Crystal record: Sc4SiPS2 (Cccm)

This crystal was modelled from Sc4SiPS2 (I-4m2) by rearranging the P and S atoms into a pattern of space group Cccm.

Method
The geometry is from PBEsol (VASP, 450 eV cutoff) under symmetry constraints. Values from the machine-learned potential PET-OMat-S follow a separate relaxation.

Computing times, on virtual CPUs of a shared Intel Xeon server
Method | k-points | One run
PBEsol (VASP) | 6×6×5 | not given
r2SCAN (Quantum ESPRESSO) | 6×6×5 | 3.7 min on 12 CPUs
PET-OMat-S | n/a | under 1 s on 1 CPU
One run is the wall time to compute the 16-atom cell from scratch, at fixed geometry with those k-points, plus any analysis of its bands, orbitals and charges, which differs between methods.

The formation energy's elemental references include orthorhombic P and the S8 molecule. The density of states is a broadened average over interpolated bands, and can be 20% or more from the value at the Fermi level itself.

Structure
The crystal is orthorhombic, Cccm (No. 66), with a = 7.424 Å, b = 10.498 Å, c = 7.411 Å. Its sites are Si 4e (1/4, 1/4, 0); P 4a (0, 0, 1/4); S 4b (0, 1/2, 1/4), 4f (1/4, 3/4, 0); Sc 8l (0.254, 0.5006, 0), 8h (0, 0.2486, 1/4).

Stability
At 0 K, PET-OMat-S finds no imaginary vibration in a supercell of 64 atoms. In PBEsol another ordering, of space group F222, lies 3 meV/atom lower.

Properties
Property | Method and value
Formation energy (eV/atom) | PBEsol gives −1.602, PET-OMat-S gives −1.530
Volume per atom (Å³) | PBEsol gives 18.05, PET-OMat-S gives 18.75
Bulk modulus (GPa) | PET-OMat-S gives 93
Density of states within 0.4 eV of E_F (states/eV per atom) | PBEsol gives 0.26

It has no band gap in PBEsol, and the states at the Fermi level are mainly Sc d.